Relaxed structures: CaAg11Zn

One point defect at a time was put into CaAg11Zn: Ag vacancy (next to 9 Ag, 2 Ca and 1 Zn); Zn-on-Ag antisite (next to 12 Ag, 1 Ca and 1 Zn). The perfect cell has 26 atoms. Its lattice was held, and the atoms relaxed.

CaAg11Zn (P-1), relaxed in r2SCAN:
{"group": "P-1", "cell": {"a": 5.409, "b": 7.102, "c": 7.239, "alpha": 82.54, "beta": 68.06, "gamma": 69.67}, "sites": [["Ag", "1b", 0, 0, 0.5], ["Ag", "1c", 0, 0.5, 0], ["Ag", "1f", 0.5, 0, 0.5], ["Ag", "2i", 0.0085, 0.3538, 0.649], ["Ag", "2i", 0.2958, 0.221, 0.2137], ["Ag", "2i", 0.3426, 0.6462, 0.6492], ["Ag", "2i", 0.4903, 0.7789, 0.2138], ["Ca", "1a", 0, 0, 0], ["Zn", "1e", 0.5, 0.5, 0]]}

CaAg11Zn (P-1), relaxed in PBEsol:
{"group": "P-1", "cell": {"a": 5.343, "b": 7.035, "c": 7.154, "alpha": 82.57, "beta": 68.07, "gamma": 69.74}, "sites": [["Ag", "1b", 0, 0, 0.5], ["Ag", "1c", 0, 0.5, 0], ["Ag", "1f", 0.5, 0, 0.5], ["Ag", "2i", 0.009, 0.3537, 0.6484], ["Ag", "2i", 0.2945, 0.2215, 0.2144], ["Ag", "2i", 0.3426, 0.6462, 0.6482], ["Ag", "2i", 0.4912, 0.7785, 0.2143], ["Ca", "1a", 0, 0, 0], ["Zn", "1e", 0.5, 0.5, 0]]}

A neutral Ag vacancy (next to 9 Ag, 2 Ca and 1 Zn) in CaAg11Zn (P-1), 26-atom cell, relaxed in r2SCAN:
25
Lattice="2.7045 -6.7153 0.0059 2.9265 0 6.6659 -7.8915 0 6.6423" pbc="T T T"
Ag 2.715 -4.359 2.356
Ag 0.095 -2.357 2.383
Ag -1.228 -0.017 3.321
Ag 0.21 -4.377 4.319
Ag -2.517 -2.369 4.304
Ag -5.181 -1.451 5.101
Ag -2.503 -5.294 5.207
Ag 2.969 -5.268 5.191
Ag 0.249 -1.433 5.196
Ca -7.869 -0.026 6.649
Ag -1.13 -3.374 6.655
Ag -6.516 -3.276 6.685
Ag -3.847 -3.253 6.708
Ag 1.59 -3.344 6.681
Ca -2.517 -0.018 6.662
Ag 2.938 -5.26 8.134
Ag 0.196 -1.428 8.13
Ag -2.553 -5.244 8.154
Ag 0.231 -4.387 9.014
Ag -2.441 -2.364 9.015
Zn -6.405 -0.099 9.908
Ag -3.775 -0.039 9.908
Zn 1.665 -6.675 9.971
Ag -4.992 -2.358 10.935
Ag -2.274 -4.362 10.992

A neutral Ag vacancy (next to 9 Ag, 2 Ca and 1 Zn) in CaAg11Zn (P-1), 26-atom cell, relaxed in PBEsol:
25
Lattice="2.6716 -6.6369 0.0062 2.8918 0 6.6069 -7.7948 0 6.5822" pbc="T T T"
Ag 2.688 -4.305 2.339
Ag 0.062 -2.344 2.362
Ag -1.213 -0.013 3.294
Ag 0.208 -4.323 4.281
Ag -2.487 -2.343 4.267
Ag 2.938 -5.205 5.139
Ag -5.121 -1.432 5.057
Ag 0.244 -1.423 5.144
Ag -2.481 -5.219 5.152
Ag -1.117 -3.333 6.596
Ag 1.571 -3.312 6.615
Ag -6.436 -3.234 6.633
Ca -7.782 -0.021 6.584
Ca -2.476 -0.014 6.601
Ag -3.8 -3.208 6.655
Ag -2.514 -5.181 8.081
Ag 2.908 -5.199 8.062
Ag 0.202 -1.416 8.06
Ag 0.229 -4.328 8.932
Ag -2.405 -2.341 8.94
Zn -6.326 -0.111 9.811
Ag -3.725 -0.038 9.819
Zn 1.648 -6.596 9.884
Ag -4.919 -2.339 10.843
Ag -2.243 -4.304 10.895

A neutral Zn-on-Ag antisite (next to 12 Ag, 1 Ca and 1 Zn) in CaAg11Zn (P-1), 26-atom cell, relaxed in r2SCAN:
26
Lattice="2.7045 -6.7153 0.0059 2.9265 0 6.6659 -7.8915 0 6.6423" pbc="T T T"
Ag 1.351 -3.362 0.019
Zn 2.67 -4.371 2.287
Ag -0.003 -2.346 2.353
Zn -1.227 -6.709 3.344
Ag 1.502 -6.659 3.287
Ag 0.185 -4.346 4.31
Ag -2.501 -2.334 4.307
Ag -2.456 -5.281 5.203
Ag 2.964 -5.262 5.169
Ag -5.151 -1.445 5.188
Ag 0.228 -1.426 5.183
Ag 1.571 -3.345 6.645
Ca 2.924 -0.04 6.629
Ca 0.22 -6.71 6.666
Ag -3.846 -3.371 6.703
Ag -1.138 -3.351 6.672
Ag 2.884 -5.27 8.131
Ag -5.219 -1.426 8.122
Ag 0.204 -1.426 8.136
Ag -2.536 -5.266 8.173
Ag 0.248 -4.353 9.027
Ag -2.425 -2.342 9.032
Zn -6.405 -0.021 10.004
Ag -3.72 -0.011 9.996
Ag -4.986 -2.47 10.856
Ag -2.242 -4.355 10.984

A neutral Zn-on-Ag antisite (next to 12 Ag, 1 Ca and 1 Zn) in CaAg11Zn (P-1), 26-atom cell, relaxed in PBEsol:
26
Lattice="2.6716 -6.6369 0.0062 2.8918 0 6.6069 -7.7948 0 6.5822" pbc="T T T"
Ag 1.333 -3.32 0.013
Zn 2.627 -4.294 2.273
Ag 0.001 -2.326 2.331
Zn -1.208 -6.628 3.315
Ag 1.488 -6.583 3.258
Zn 1.474 -0.033 3.337
Ag 0.181 -4.292 4.271
Ag -2.465 -2.313 4.269
Ag 2.925 -5.201 5.122
Ag -5.092 -1.433 5.132
Ag 0.218 -1.417 5.137
Ag -2.433 -5.22 5.158
Ca 0.218 -6.631 6.608
Ag -3.798 -3.33 6.637
Ag -1.124 -3.316 6.616
Ag 1.551 -3.31 6.586
Ca 2.89 -0.044 6.567
Ag -5.148 -1.409 8.044
Ag -2.506 -5.199 8.107
Ag 2.858 -5.207 8.059
Ag 0.208 -1.414 8.068
Ag 0.247 -4.296 8.949
Ag -2.4 -2.323 8.951
Ag -3.669 -0.009 9.901
Ag -4.921 -2.432 10.768
Ag -2.216 -4.302 10.885
